Computed properties of Sc6P4SeS (C2)

Sc6P4SeS was derived from Sc3As2Se (Immm) by rearranging the As and Se atoms into a pattern of space group C2/c, then replacing 50% of the Se by S in an ordered pattern, then replacing As by P.

Structure relaxed by r2SCAN in the program VASP. Relaxed separately: PBEsol (VASP) and the machine-learned potential PET-MAD-S 1.6.

Computing times, on virtual CPUs of a shared Intel Xeon server
Method | k-points | One run
r2SCAN (VASP) | 6×5×6 | 4.1 min on 4 CPUs
PBEsol (VASP) | 6×5×6 | 3.9 min on 2 CPUs
PET-MAD-S 1.6 | n/a | under 1 s on 1 CPU
One run is the wall time to compute the 12-atom cell from scratch, at fixed geometry with those k-points, plus any analysis of its bands, orbitals and charges, which differs between methods.

The formation energy's elemental references include orthorhombic P and the S8 molecule. The density of states is a broadened average over interpolated bands, and can be 20% or more from the value at the Fermi level itself.

data_Sc6P4SeS
_symmetry_space_group_name_H-M 'C2'
_symmetry_Int_Tables_number 5
_cell_length_a 6.541
_cell_length_b 11.291
_cell_length_c 6.522
_cell_angle_alpha 90
_cell_angle_beta 109.57
_cell_angle_gamma 90
loop_
_atom_site_label
_atom_site_fract_x
_atom_site_fract_y
_atom_site_fract_z
Sc1 0.2376 0.2523 0.2531
Sc2 0.2378 0.0778 0.747
Sc3 0.2449 0.4202 0.7458
P1 0 0.4183 0
P2 0 0.9134 0.5
P3 0 0.0829 0
S1 0 0.5859 0.5
Se1 0 0.7487 0
P4 0 0.2502 0.5

Method | Formation energy (eV/atom) | Volume per atom (Å³) | Bulk modulus (GPa) | Density of states within 0.4 eV of E_F (states/eV per atom)
r2SCAN | −1.861 | 18.91 | n/a | 0.30
PBEsol | −1.707 | 18.21 | n/a | 0.30
PET-MAD-S 1.6 | −1.837 | 18.85 | 89 | n/a

It has no band gap in r2SCAN, and the states at the Fermi level are mainly Sc d.

At 0 K, PET-MAD-S 1.6 finds no imaginary vibration at the zone centre.